Crystal record: VMoIr10 (Imm2)

This crystal was derived from MoIr5 (P-62m) by replacing 50% of the Mo by V in an ordered pattern.

The geometry is from r2SCAN (VASP, 500 eV cutoff) under symmetry constraints. Single-point runs followed with the hybrid HSE06 (VASP). Values from the machine-learned potential SevenNet-0 follow a separate relaxation.

Computing times, on virtual CPUs of a shared Intel Xeon server
Method | k-points | One run
r2SCAN (VASP) | 7×7×7 | not given
r2SCAN (GPAW) | 7×7×7 | 11 min on 8 CPUs
SCAN+rVV10 (VASP) | 7×7×7 | not given
rSCAN (VASP) | 7×7×7 | not given
HSE06 (VASP) | 6×6×6 | not given
SevenNet-0 | n/a | under 1 s on 1 CPU
One run is the wall time to compute the 12-atom cell from scratch, at fixed geometry with those k-points, plus any analysis of its bands, orbitals and charges, which differs between methods. HSE06 (VASP) takes its exact exchange from every second k-point along each axis.

HSE06 tends to make a metal's bands too wide and its moments too large, so a GGA is often nearer to measurement. The density of states is a broadened average over interpolated bands, and can be 20% or more from the value at the Fermi level itself.

The crystal is orthorhombic (Imm2). Its primitive cell in extended XYZ format, in Å:
12
Lattice="4.7559 0 0 -2.3779 4.1174 4.3643 -2.3779 -4.1174 4.3643" pbc="T T T"
V 0.003 0 0
Mo -0.002 0 4.364
Ir -2.372 -1.383 4.364
Ir -0.006 2.754 4.364
Ir -0.006 -2.754 4.364
Ir -2.372 1.383 4.364
Ir 1.595 0 2.172
Ir -3.161 0 6.557
Ir -0.797 -1.38 6.559
Ir -0.797 -1.38 2.17
Ir -0.797 1.38 2.17
Ir -0.797 1.38 6.559

Property | r2SCAN | HSE06 | SevenNet-0
Formation energy (eV/atom) | −0.250 | n/a | −0.269
Volume per atom (Å³) | 14.24 | n/a | 14.48
Bulk modulus (GPa) | n/a | n/a | 316
Density of states within 0.4 eV of E_F (states/eV per atom) | 0.82 | 0.63 | n/a

It has no band gap in r2SCAN, and the states at the Fermi level are mainly Ir d. It has none in HSE06 either.

At 0 K, SevenNet-0 finds no imaginary vibration in a supercell of 24 atoms.